Relaxed structures: MgSnBr6

In a sheet of MgSnBr6, a fraction x of the Br atoms was replaced by I. Every composition used one cell of 8 atoms with 6 of these sites, and the atoms and the in-plane lattice relaxed.

A sheet of MgSnIBr5, relaxed in PBE (GPAW):
8
Lattice="-3.4046 -6.0348 0 6.8412 -0.0184 0 0 0 16.1272" pbc="T T F"
Br 0.941 -6.013 6.534
Br -2.138 -3.856 6.486
Br 1.234 -2.25 6.495
Mg 3.455 -2.062 8.014
Sn 0.013 -4.022 8.065
Br -1.17 -2.124 9.541
Br 2.217 -3.888 9.574
I -1.052 -6.016 9.8

A sheet of MgSnI4Br2, relaxed in PBE (GPAW):
8
Lattice="-3.578 -6.262 0 7.1559 0 0 0 0 16.2653" pbc="T T F"
I 1.018 -6.255 6.417
I 1.223 -2.206 6.401
Br -2.282 -4.012 6.651
Sn 0 -4.166 8.133
Mg 3.578 -2.198 8.133
Br 2.282 -4.012 9.615
I -1.018 -6.255 9.849
I -1.223 -2.206 9.864

A sheet of MgSnI5Br, relaxed in PBE (GPAW):
8
Lattice="-3.5755 -6.2907 0 7.2772 -0.073 0 0 0 16.3113" pbc="T T F"
I 1.294 -2.222 6.446
I 1.158 -6.332 6.498
I -2.344 -4.125 6.493
Sn 0.052 -4.213 8.149
Mg 3.632 -2.201 8.205
Br 2.312 -4.012 9.669
I -0.914 -6.306 9.915
I -1.236 -2.26 9.871

A sheet of MgSnI6, relaxed in PBE (GPAW):
8
Lattice="-3.6901 -6.3914 0 7.3801 0 0 0 0 16.3573" pbc="T T F"
I 1.071 -6.381 6.483
I -2.372 -4.128 6.483
I 1.301 -2.274 6.483
Sn 0 -4.261 8.179
Mg 3.69 -2.13 8.179
I -1.071 -6.381 9.874
I 2.372 -4.128 9.874
I -1.301 -2.274 9.874
